Relaxed structures: Ag2SnGeBr6

In Ag2SnGeBr6, every Ag atom was replaced by Li, Na, K or Au. Each began in the structure of Ag2SnGeBr6, and the atoms and the lattice relaxed within its symmetry.

Li2SnGeBr6 (R3), relaxed in r2SCAN (doubtful: this method may have relaxed the cell to another structure than the given one):
{"group": "R3", "cell": {"a": 7.257, "c": 19.746}, "sites": [["Br", "9b", 0.0652, 0.3459, 0.569], ["Br", "9b", 0.0873, 0.7405, 0.0688], ["Ge", "3a", 0, 0, 0.3282], ["Li", "3a", 0, 0, 0.5062], ["Li", "3a", 0, 0, 0.9932], ["Sn", "3a", 0, 0, 0.8157]]}

Na2SnGeBr6 (R3), relaxed in r2SCAN (doubtful: the cell's symmetry or starting geometry may have kept it from a lower structure):
{"group": "R3", "cell": {"a": 7.342, "c": 19.985}, "sites": [["Br", "9b", 0.0048, 0.7025, 0.4019], ["Br", "9b", 0.0075, 0.3616, 0.5723], ["Ge", "3a", 0, 0, 0.3139], ["Na", "3a", 0, 0, 0.0028], ["Na", "3a", 0, 0, 0.5065], ["Sn", "3a", 0, 0, 0.8111]]}

K2SnGeBr6 (R3), unstable to distortion according to a learned potential, relaxed in r2SCAN (doubtful: this method may have relaxed the cell to another structure than the given one):
{"group": "R3", "cell": {"a": 8.11, "c": 20.012}, "sites": [["Br", "9b", 0.0803, 0.3679, 0.7714], ["Br", "9b", 0.0882, 0.7038, 0.2733], ["Ge", "3a", 0, 0, 0.6757], ["K", "3a", 0, 0, 0.4736], ["K", "3a", 0, 0, 0.9779], ["Sn", "3a", 0, 0, 0.1819]]}

Au2SnGeBr6 (R-3), unstable to distortion according to a learned potential, relaxed in r2SCAN (doubtful: the cell's symmetry or starting geometry may have kept it from a lower structure):
{"group": "R-3", "cell": {"a": 7.274, "c": 20.023}, "sites": [["Au", "6c", 0, 0, 0.2525], ["Br", "18f", 0.0125, 0.6531, 0.7478], ["Ge", "3a", 0, 0, 0], ["Sn", "3b", 0, 0, 0.5]]}

K2SnGeBr6 (R3), held on the lattice of Ag2SnGeBr6, relaxed in PBEsol:
{"group": "R3", "cell": {"a": 7.153, "c": 19.503}, "sites": [["Br", "9b", 0.0084, 0.5986, 0.0621], ["Br", "9b", 0.0699, 0.3403, 0.9017], ["Ge", "3a", 0, 0, 0.3125], ["K", "3a", 0, 0, 0.0208], ["K", "3a", 0, 0, 0.5186], ["Sn", "3a", 0, 0, 0.8132]]}

K2SnGeBr6 (R3), held on the lattice of Ag2SnGeBr6, relaxed in r2SCAN (doubtful: this method may have relaxed the cell to another structure than the given one):
{"group": "R3", "cell": {"a": 7.406, "c": 20.477}, "sites": [["Br", "9b", 0.0118, 0.4075, 0.4296], ["Br", "9b", 0.0714, 0.7321, 0.2676], ["Ge", "3a", 0, 0, 0.6937], ["K", "3a", 0, 0, 0.4823], ["K", "3a", 0, 0, 0.9828], ["Sn", "3a", 0, 0, 0.1928]]}
